Relaxed structures: W3MoO12

A uniaxial stress strained W3MoO12 along [001]. Positive strain is tensile. The atoms and the rest of the lattice relaxed, so that the only stress is the imposed one.

W3MoO12 (P4/mmm), -1% uniaxial strain along [001], relaxed in PBEsol (VASP):
{"group": "P4/mmm", "cell": {"a": 7.613, "c": 3.766}, "sites": [["Mo", "1a", 0, 0, 0], ["O", "1b", 0, 0, 0.5], ["O", "1d", 0.5, 0.5, 0.5], ["O", "2e", 0, 0.5, 0.5], ["O", "4l", 0, 0.2493, 0], ["O", "4n", 0.25, 0.5, 0], ["W", "1c", 0.5, 0.5, 0], ["W", "2f", 0, 0.5, 0]]}

W3MoO12 (P4/mmm), -2% uniaxial strain along [001], relaxed in PBEsol (VASP):
{"group": "P4/mmm", "cell": {"a": 7.618, "c": 3.728}, "sites": [["Mo", "1a", 0, 0, 0], ["O", "1b", 0, 0, 0.5], ["O", "1d", 0.5, 0.5, 0.5], ["O", "2e", 0, 0.5, 0.5], ["O", "4l", 0, 0.2493, 0], ["O", "4n", 0.25, 0.5, 0], ["W", "1c", 0.5, 0.5, 0], ["W", "2f", 0, 0.5, 0]]}

W3MoO12 (P4/mmm), -3% uniaxial strain along [001], relaxed in PBEsol (VASP):
{"group": "P4/mmm", "cell": {"a": 7.624, "c": 3.69}, "sites": [["Mo", "1a", 0, 0, 0], ["O", "1b", 0, 0, 0.5], ["O", "1d", 0.5, 0.5, 0.5], ["O", "2e", 0, 0.5, 0.5], ["O", "4l", 0, 0.2493, 0], ["O", "4n", 0.25, 0.5, 0], ["W", "1c", 0.5, 0.5, 0], ["W", "2f", 0, 0.5, 0]]}

W3MoO12 (P4/mmm), -3% uniaxial strain along [001], other dimensions held, relaxed in PBEsol (VASP):
{"group": "P4/mmm", "cell": {"a": 7.607, "c": 3.69}, "sites": [["Mo", "1a", 0, 0, 0], ["O", "1b", 0, 0, 0.5], ["O", "1d", 0.5, 0.5, 0.5], ["O", "2e", 0, 0.5, 0.5], ["O", "4l", 0, 0.2493, 0], ["O", "4n", 0.25, 0.5, 0], ["W", "1c", 0.5, 0.5, 0], ["W", "2f", 0, 0.5, 0]]}
